Relaxed structures: AuSb2

One point defect at a time was put into AuSb2: Sb vacancy; Au vacancy; Sb-on-Au antisite. The perfect cell has 24 atoms. Its lattice was held, and the atoms relaxed.

A neutral Sb-on-Au antisite in AuSb2 (Pa-3), 24-atom cell, relaxed in PBE (VASP):
{"group": "R-3", "cell": {"a": 9.59, "c": 23.491}, "sites": [["Au", "3b", 0, 0, 0.5], ["Au", "9d", 0, 0.5, 0.5], ["Au", "9e", 0, 0.5, 0], ["Sb", "3a", 0, 0, 0], ["Sb", "6c", 0, 0, 0.1879], ["Sb", "6c", 0, 0, 0.3126], ["Sb", "18f", 0.0005, 0.7512, 0.5625], ["Sb", "18f", 0.0013, 0.7356, 0.0662]]}
